Ge2BiSc3Te8 (Pm)

Ge2BiSc3Te8 was built from Ge2BiSb3Te8 (Pm; itself made from GeSb2Te4 by substitution) by replacing Sb by Sc.

VASP relaxed the cell in r2SCAN, with PBE PAW potentials (Sc_sv, Ge_d, Te, Bi_d), a 500 eV cutoff, Gaussian smearing of 0.1 eV. That geometry also served for the hybrid HSE06 (VASP). A copy was also relaxed with PBEsol (VASP).

Computing times, on virtual CPUs of a shared Intel Xeon server
Method | k-points | One run
r2SCAN (VASP) | 5×8×3 | not given
r2SCAN (GPAW) | 5×8×3 | 62 min on 8 CPUs
PBEsol (VASP) | 5×8×3 | not given
revTPSS (VASP) | 5×8×3 | not given
HSE06 (VASP) | 3×5×2 | not given
One run is the wall time to compute the 14-atom cell from scratch, at fixed geometry with those k-points, plus any analysis of its bands, orbitals and charges, which differs between methods.

An atom moved by 2.0 Å as the cell relaxed, so its bonds may not be those that it was built with. The cell's proportions changed by 46% as it relaxed. Spin-orbit coupling is left out of the properties listed below, though the crystal holds Bi and Te.

Monoclinic, Pm (No. 6), with a = 7.298 Å, b = 4.236 Å, c = 15.386 Å, β = 90.5°
Ge 1a (0.904, 0, 0.0118), 1b (0.397, 1/2, 0.0086)
Sc 1a (0.838, 0, 0.4279), 1b (0.601, 1/2, 0.6847), 1b (0.410, 1/2, 0.4151)
Te 1a (0.865, 0, 0.6165), 1a (0.187, 0, 0.3532), 1a (0.569, 0, 0.0986), 1a (0.469, 0, 0.8172), 1b (0.225, 1/2, 0.7355), 1b (0.727, 1/2, 0.3181), 1b (0.068, 1/2, 0.1068), 1b (0.756, 1/2, 0.8589)
Bi 1a (0.484, 0, 0.5473)

Property | Method and value
Band gap (eV) | r2SCAN gives 0.18, HSE06 gives 0.47, PBEsol gives 0.00
Formation energy (eV/atom) | r2SCAN gives −0.551, PBEsol gives −0.455
Volume per atom (Å³) | r2SCAN gives 33.97, PBEsol gives 30.76

At 0 K, the machine-learned potential PET-OMAD-S finds a vibration that is very soft or unstable.